Relaxed structures: B3AlN2As2

In B3AlN2As2, every Al atom was replaced by In or Sb. Each began in the structure of B3AlN2As2, and the atoms and the lattice relaxed within its symmetry.

B3AlN2As2 (P3m1), unstable to distortion according to a learned potential, relaxed in PBEsol (GPAW):
{"group": "P3m1", "cell": {"a": 3.128, "c": 10.461}, "sites": [["Al", "1b", "1/3", "2/3", 0.971], ["As", "1b", "1/3", "2/3", 0.2068], ["As", "1b", "1/3", "2/3", 0.6822], ["B", "1b", "1/3", "2/3", 0.4854], ["B", "1c", "2/3", "1/3", 0.2883], ["B", "1c", "2/3", "1/3", 0.7633], ["N", "1c", "2/3", "1/3", 0.4392], ["N", "1c", "2/3", "1/3", 0.9138]]}

B3AlN2As2 (P3m1), unstable to distortion according to a learned potential, relaxed in LDA (CP2K):
{"group": "P3m1", "cell": {"a": 3.094, "c": 10.373}, "sites": [["Al", "1b", "1/3", "2/3", 0.9713], ["As", "1b", "1/3", "2/3", 0.2067], ["As", "1b", "1/3", "2/3", 0.6826], ["B", "1b", "1/3", "2/3", 0.4856], ["B", "1c", "2/3", "1/3", 0.2872], ["B", "1c", "2/3", "1/3", 0.7631], ["N", "1c", "2/3", "1/3", 0.4391], ["N", "1c", "2/3", "1/3", 0.9143]]}

B3InN2As2 (P3m1), unstable to distortion according to a learned potential, relaxed in LDA (CP2K):
{"group": "P3m1", "cell": {"a": 3.203, "c": 10.782}, "sites": [["As", "1b", "1/3", "2/3", 0.2231], ["As", "1b", "1/3", "2/3", 0.6758], ["B", "1b", "1/3", "2/3", 0.4877], ["B", "1c", "2/3", "1/3", 0.296], ["B", "1c", "2/3", "1/3", 0.7519], ["In", "1b", "1/3", "2/3", 0.9833], ["N", "1c", "2/3", "1/3", 0.4406], ["N", "1c", "2/3", "1/3", 0.8916]]}

B3SbN2As2 (P3m1), unstable to distortion according to a learned potential, relaxed in LDA (CP2K):
{"group": "P3m1", "cell": {"a": 3.039, "c": 12.456}, "sites": [["As", "1b", "1/3", "2/3", 0.2481], ["As", "1b", "1/3", "2/3", 0.6614], ["B", "1b", "1/3", "2/3", 0.4961], ["B", "1c", "2/3", "1/3", 0.3356], ["B", "1c", "2/3", "1/3", 0.7356], ["N", "1c", "2/3", "1/3", 0.4588], ["N", "1c", "2/3", "1/3", 0.8522], ["Sb", "1b", "1/3", "2/3", 0.962]]}

B3SbN2As2 (P3m1), held on the lattice of B3AlN2As2, relaxed in PBEsol (GPAW):
{"group": "P3m1", "cell": {"a": 3.128, "c": 10.461}, "sites": [["As", "1b", "1/3", "2/3", 0.2352], ["As", "1b", "1/3", "2/3", 0.6683], ["B", "1b", "1/3", "2/3", 0.4828], ["B", "1c", "2/3", "1/3", 0.304], ["B", "1c", "2/3", "1/3", 0.7389], ["N", "1c", "2/3", "1/3", 0.4482], ["N", "1c", "2/3", "1/3", 0.8794], ["Sb", "1b", "1/3", "2/3", 0.9932]]}

B3SbN2As2 (P3m1), held on the lattice of B3AlN2As2, relaxed in LDA (CP2K):
{"group": "P3m1", "cell": {"a": 3.094, "c": 10.373}, "sites": [["As", "1b", "1/3", "2/3", 0.2366], ["As", "1b", "1/3", "2/3", 0.668], ["B", "1b", "1/3", "2/3", 0.4832], ["B", "1c", "2/3", "1/3", 0.304], ["B", "1c", "2/3", "1/3", 0.7375], ["N", "1c", "2/3", "1/3", 0.4485], ["N", "1c", "2/3", "1/3", 0.8778], ["Sb", "1b", "1/3", "2/3", 0.9945]]}
